Relaxed structures: Ti6CuZn

One point defect at a time was put into Ti6CuZn: Ti vacancy (next to 8 Ti and 4 Zn); Cu-on-Zn antisite; N interstitial. The perfect cell has 32 atoms. Its lattice was held, and the atoms relaxed.

Ti6CuZn (P4/mmm), relaxed in r2SCAN:
{"group": "P4/mmm", "cell": {"a": 3.977, "c": 7.97}, "sites": [["Cu", "1c", 0.5, 0.5, 0], ["Ti", "1a", 0, 0, 0], ["Ti", "1b", 0, 0, 0.5], ["Ti", "4i", 0, 0.5, 0.2472], ["Zn", "1d", 0.5, 0.5, 0.5]]}

Ti6CuZn (P4/mmm), relaxed in PBEsol:
{"group": "P4/mmm", "cell": {"a": 3.938, "c": 7.887}, "sites": [["Cu", "1c", 0.5, 0.5, 0], ["Ti", "1a", 0, 0, 0], ["Ti", "1b", 0, 0, 0.5], ["Ti", "4i", 0, 0.5, 0.2472], ["Zn", "1d", 0.5, 0.5, 0.5]]}

A neutral Ti vacancy (next to 8 Ti and 4 Zn) in Ti6CuZn (P4/mmm), 32-atom cell, relaxed in r2SCAN:
{"group": "I4/mmm", "cell": {"a": 7.955, "c": 15.939}, "sites": [["Cu", "8f", 0.25, 0.25, 0.25], ["Ti", "2b", 0, 0, 0.5], ["Ti", "4c", 0, 0.5, 0], ["Ti", "4d", 0, 0.5, 0.25], ["Ti", "4e", 0, 0, 0.2483], ["Ti", "16n", 0, 0.246, 0.1235], ["Ti", "16n", 0, 0.2528, 0.3743], ["Zn", "8h", 0.2473, 0.2473, 0.5]]}

A neutral Ti vacancy (next to 8 Ti and 4 Zn) in Ti6CuZn (P4/mmm), 32-atom cell, relaxed in PBEsol:
{"group": "I4/mmm", "cell": {"a": 7.877, "c": 15.775}, "sites": [["Cu", "8f", 0.25, 0.25, 0.25], ["Ti", "2b", 0, 0, 0.5], ["Ti", "4c", 0, 0.5, 0], ["Ti", "4d", 0, 0.5, 0.25], ["Ti", "4e", 0, 0, 0.2478], ["Ti", "16n", 0, 0.2452, 0.1227], ["Ti", "16n", 0, 0.2527, 0.3739], ["Zn", "8h", 0.2472, 0.2472, 0.5]]}

A neutral Cu-on-Zn antisite in Ti6CuZn (P4/mmm), 32-atom cell, relaxed in r2SCAN:
{"group": "I4/mmm", "cell": {"a": 7.955, "c": 15.939}, "sites": [["Cu", "2b", 0, 0, 0.5], ["Cu", "4d", 0, 0.5, 0.25], ["Cu", "4e", 0, 0, 0.2489], ["Ti", "8f", 0.25, 0.25, 0.25], ["Ti", "8h", 0.2488, 0.2488, 0.5], ["Ti", "16n", 0, 0.249, 0.3737], ["Ti", "16n", 0, 0.2509, 0.1259], ["Zn", "2a", 0, 0, 0], ["Zn", "4c", 0, 0.5, 0]]}

A neutral Cu-on-Zn antisite in Ti6CuZn (P4/mmm), 32-atom cell, relaxed in PBEsol:
{"group": "I4/mmm", "cell": {"a": 7.877, "c": 15.775}, "sites": [["Cu", "2b", 0, 0, 0.5], ["Cu", "4d", 0, 0.5, 0.25], ["Cu", "4e", 0, 0, 0.2488], ["Ti", "8f", 0.25, 0.25, 0.25], ["Ti", "8h", 0.2488, 0.2488, 0.5], ["Ti", "16n", 0, 0.2489, 0.3737], ["Ti", "16n", 0, 0.2509, 0.1259], ["Zn", "2a", 0, 0, 0], ["Zn", "4c", 0, 0.5, 0]]}

A neutral N interstitial in Ti6CuZn (P4/mmm), 32-atom cell, relaxed in r2SCAN:
{"group": "Immm", "cell": {"a": 7.955, "b": 7.955, "c": 15.939}, "sites": [["Cu", "4g", 0, 0.2395, 0], ["Cu", "4h", 0, 0.2485, 0.5], ["N", "2d", 0, 0.5, 0], ["Ti", "4e", 0.247, 0.5, 0.5], ["Ti", "4f", 0.2494, 0, 0.5], ["Ti", "4i", 0, 0, 0.1227], ["Ti", "4i", 0, 0, 0.3754], ["Ti", "4j", 0, 0.5, 0.1244], ["Ti", "4j", 0, 0.5, 0.3759], ["Ti", "8m", 0.247, 0, 0.2506], ["Ti", "16o", 0.2447, 0.255, 0.3738], ["Zn", "8l", 0, 0.2508, 0.2484]]}

A neutral N interstitial in Ti6CuZn (P4/mmm), 32-atom cell, relaxed in PBEsol:
{"group": "Immm", "cell": {"a": 7.877, "b": 7.877, "c": 15.775}, "sites": [["Cu", "4g", 0, 0.2408, 0], ["Cu", "4h", 0, 0.2488, 0.5], ["N", "2d", 0, 0.5, 0], ["Ti", "4e", 0.2484, 0.5, 0.5], ["Ti", "4f", 0.248, 0, 0.5], ["Ti", "4i", 0, 0, 0.123], ["Ti", "4i", 0, 0, 0.3747], ["Ti", "4j", 0, 0.5, 0.1251], ["Ti", "4j", 0, 0.5, 0.3765], ["Ti", "8m", 0.2467, 0, 0.2501], ["Ti", "16o", 0.2448, 0.2536, 0.3739], ["Zn", "8l", 0, 0.2515, 0.2486]]}
